Relaxed structures: CsGeI2Br

Biaxial strain was applied to CsGeI2Br in the (001) plane. Positive strain is tensile. The atoms and the rest of the lattice relaxed, so that the only stress is the imposed one.

CsGeI2Br (Pmmm), unstable to distortion according to a learned potential, relaxed in PBEsol (GPAW):
{"group": "Pmmm", "cell": {"a": 4.336, "b": 5.416, "c": 7.972}, "sites": [["Br", "1f", 0.5, 0.5, 0], ["Cs", "1h", 0.5, 0.5, 0.5], ["Ge", "1b", 0.5, 0, 0], ["I", "2q", 0, 0, 0.2601]]}

CsGeI2Br (Pmmm), -1% biaxial strain in the (001) plane, relaxed in PBEsol (GPAW):
{"group": "Pmmm", "cell": {"a": 4.293, "b": 5.362, "c": 8.026}, "sites": [["Br", "1f", 0.5, 0.5, 0], ["Cs", "1h", 0.5, 0.5, 0.5], ["Ge", "1b", 0.5, 0, 0], ["I", "2q", 0, 0, 0.2607]]}

CsGeI2Br (Pmmm), -1% biaxial strain in the (001) plane, relaxed in r2SCAN (VASP):
{"group": "Pmmm", "cell": {"a": 4.366, "b": 5.425, "c": 8.207}, "sites": [["Br", "1f", 0.5, 0.5, 0], ["Cs", "1h", 0.5, 0.5, 0.5], ["Ge", "1b", 0.5, 0, 0], ["I", "2q", 0, 0, 0.2574]]}

CsGeI2Br (Pmmm), -1% biaxial strain in the (001) plane, relaxed in PBE (CP2K):
{"group": "Pmmm", "cell": {"a": 4.446, "b": 5.495, "c": 8.316}, "sites": [["Br", "1f", 0.5, 0.5, 0], ["Cs", "1h", 0.5, 0.5, 0.5], ["Ge", "1b", 0.5, 0, 0], ["I", "2q", 0, 0, 0.2577]]}

CsGeI2Br (Pmmm), +1% biaxial strain in the (001) plane, relaxed in PBEsol (GPAW):
{"group": "Pmmm", "cell": {"a": 4.379, "b": 5.47, "c": 7.923}, "sites": [["Br", "1f", 0.5, 0.5, 0], ["Cs", "1h", 0.5, 0.5, 0.5], ["Ge", "1b", 0.5, 0, 0], ["I", "2q", 0, 0, 0.2594]]}

CsGeI2Br (Pmmm), +1% biaxial strain in the (001) plane, relaxed in r2SCAN (VASP):
{"group": "Pmmm", "cell": {"a": 4.455, "b": 5.534, "c": 8.099}, "sites": [["Br", "1f", 0.5, 0.5, 0], ["Cs", "1h", 0.5, 0.5, 0.5], ["Ge", "1b", 0.5, 0, 0], ["I", "2q", 0, 0, 0.2563]]}

CsGeI2Br (Pmmm), +1% biaxial strain in the (001) plane, relaxed in PBE (CP2K):
{"group": "Pmmm", "cell": {"a": 4.536, "b": 5.606, "c": 8.207}, "sites": [["Br", "1f", 0.5, 0.5, 0], ["Cs", "1h", 0.5, 0.5, 0.5], ["Ge", "1b", 0.5, 0, 0], ["I", "2q", 0, 0, 0.2566]]}

CsGeI2Br (Pmmm), +2% biaxial strain in the (001) plane, relaxed in PBEsol (GPAW):
{"group": "Pmmm", "cell": {"a": 4.423, "b": 5.524, "c": 7.877}, "sites": [["Br", "1f", 0.5, 0.5, 0], ["Cs", "1h", 0.5, 0.5, 0.5], ["Ge", "1b", 0.5, 0, 0], ["I", "2q", 0, 0, 0.2587]]}

CsGeI2Br (Pmmm), +2% biaxial strain in the (001) plane, relaxed in PBE (VASP):
{"group": "Pmmm", "cell": {"a": 4.57, "b": 5.643, "c": 8.1}, "sites": [["Br", "1f", 0.5, 0.5, 0], ["Cs", "1h", 0.5, 0.5, 0.5], ["Ge", "1b", 0.5, 0, 0], ["I", "2q", 0, 0, 0.2548]]}

CsGeI2Br (Pmmm), +2% biaxial strain in the (001) plane, relaxed in r2SCAN (VASP):
{"group": "Pmmm", "cell": {"a": 4.499, "b": 5.589, "c": 8.051}, "sites": [["Br", "1f", 0.5, 0.5, 0], ["Cs", "1h", 0.5, 0.5, 0.5], ["Ge", "1b", 0.5, 0, 0], ["I", "2q", 0, 0, 0.2557]]}

CsGeI2Br (Pmmm), +2% biaxial strain in the (001) plane, other dimensions held, relaxed in PBEsol (GPAW):
{"group": "Pmmm", "cell": {"a": 4.423, "b": 5.524, "c": 7.972}, "sites": [["Br", "1f", 0.5, 0.5, 0], ["Cs", "1h", 0.5, 0.5, 0.5], ["Ge", "1b", 0.5, 0, 0], ["I", "2q", 0, 0, 0.2576]]}

CsGeI2Br (Pmmm), +2% biaxial strain in the (001) plane, other dimensions held, relaxed in r2SCAN (VASP):
{"group": "Pmmm", "cell": {"a": 4.499, "b": 5.589, "c": 8.151}, "sites": [["Br", "1f", 0.5, 0.5, 0], ["Cs", "1h", 0.5, 0.5, 0.5], ["Ge", "1b", 0.5, 0, 0], ["I", "2q", 0, 0, 0.2545]]}

CsGeI2Br (Pmmm), +2% biaxial strain in the (001) plane, other dimensions held, relaxed in PBE (CP2K):
{"group": "Pmmm", "cell": {"a": 4.581, "b": 5.662, "c": 8.261}, "sites": [["Br", "1f", 0.5, 0.5, 0], ["Cs", "1h", 0.5, 0.5, 0.5], ["Ge", "1b", 0.5, 0, 0], ["I", "2q", 0, 0, 0.2547]]}
